Monoclinic Au2HgSiS3Se from first principles

Au2HgSiS3Se was built from Ag2HgSiS3Se (Cm) by replacing Ag by Au. Relaxed with PBEsol (GPAW) in place of PBEsol (VASP), this cell has proportions that differ by 2%, so its geometry is uncertain.

Method
VASP relaxed the cell in PBEsol, with PBE PAW potentials (Si, S, Se, Au, Hg), a 520 eV cutoff, Gaussian smearing of 0.02 eV. That geometry also served for G0W0@PBE (VASP).

Computing times, on virtual CPUs of a shared Intel Xeon server
Method | k-points | One run
PBEsol (VASP) | 5×5×4 | 2.2 min on 1 CPU
r2SCAN (VASP) | 5×5×4 | 4.3 min on 1 CPU
M11 (VASP) | 3×3×3 | 3.9 min on 12 CPUs
HSE06 (VASP) | 3×3×3 | 2 min on 12 CPUs
G0W0@PBE (VASP) | 2×2×2 | 5.3 min on 12 CPUs
evGW0@r2SCAN (VASP) | 2×2×2 | 13 min on 16 CPUs
One run is the wall time to compute the 8-atom cell from scratch, at fixed geometry with those k-points, plus any analysis of its bands, orbitals and charges, which differs between methods. Semilocal runs correct the energies, forces and stresses of HSE06 (VASP) for a coarse k-mesh, and a single run's time leaves them out.

The G0W0@PBE gap is rough, as its basis and k-mesh aren't fully converged. Spin-orbit coupling is left out of the properties listed below, though the crystal holds Hg. The formation energy's elemental references include the S8 molecule.

Structure
data_Au2HgSiS3Se
_symmetry_space_group_name_H-M 'Cm'
_symmetry_Int_Tables_number 8
_cell_length_a 8.313
_cell_length_b 7.751
_cell_length_c 6.858
_cell_angle_alpha 90
_cell_angle_beta 126.55
_cell_angle_gamma 90
loop_
_atom_site_label
_atom_site_fract_x
_atom_site_fract_y
_atom_site_fract_z
Si1 0.0314 0 0.5042
S1 0.1668 0 0.3169
S2 0.1012 0.2207 0.735
Se1 0.687 0 0.2231
Au1 0.434 0.3 0.0168
Hg1 0.6 0 0.5245

Stability
At 0 K, PBEsol finds no imaginary vibration at the zone centre, though r2SCAN in the program VASP finds almost no stiffness against one strain.

Properties
Band gap (eV): PBEsol gives 0.24, G0W0@PBE gives 0.86
Formation energy (eV/atom): PBEsol gives −0.198
Volume per atom (Å³): PBEsol gives 22.19
Bulk modulus (GPa): PBEsol gives 32

The PBEsol gap is so narrow that the bands may be crossed or inverted. In GPAW, PBEsol gives a band gap of 0.36 eV. The self-consistent evGW0@r2SCAN in the program VASP gives a band gap of 1.09 eV. BEEF-vdW in the program VASP disagrees on the volume per atom, giving 26.06 Å³. r2SCAN in the program VASP disagrees on the volume per atom, giving 23.93 Å³. The machine-learned potential MACE-MPA-0 has no result, as it relaxes the crystal to another structure.